VWC (P3m1)

VWC was modelled from TaWC (P3m1; itself made from Ta2C by substitution) by replacing Ta by V.

Method
The geometry is from PBE (GPAW, 550 eV cutoff) under symmetry constraints. Values from the machine-learned potential SevenNet-l3i5 follow a separate relaxation.

Computing times, on virtual CPUs of a shared server
Method | k-points | One run
PBE (GPAW) | 14×14×8 | 2.5 min on 2 CPUs
SevenNet-l3i5 | n/a | under 1 s on 1 CPU
One run is the wall time to compute the 3-atom cell from scratch, at fixed geometry with those k-points, plus any analysis of its bands, orbitals and charges, which differs between methods.

The density of states is a broadened average over interpolated bands, and can be 20% or more from the value at the Fermi level itself. The formation energy's elemental references include diamond-cubic C. The Fermi velocity is from interpolated bands, which at times puts it 10 to 20% too low.

Structure
The crystal is trigonal, P3m1 (No. 156), with a = 2.986 Å, c = 4.589 Å. Its sites are C 1a (0, 0, 0.990); V 1b (1/3, 2/3, 0.753); W 1c (2/3, 1/3, 0.258).

Properties
Property | PBE | SevenNet-l3i5
Formation energy (eV/atom) | −0.329 | −0.266
Volume per atom (Å³) | 11.81 | 11.95
Bulk modulus (GPa) | n/a | 260
Density of states at E_F (states/eV per atom) | 0.47 | n/a
Mean Fermi velocity (10⁵ m/s) | 4.9 | n/a

It has no band gap in PBE, and the states at the Fermi level are mainly V d and W d.

Stability
At 0 K, SevenNet-l3i5 finds no imaginary vibration in a supercell of 24 atoms.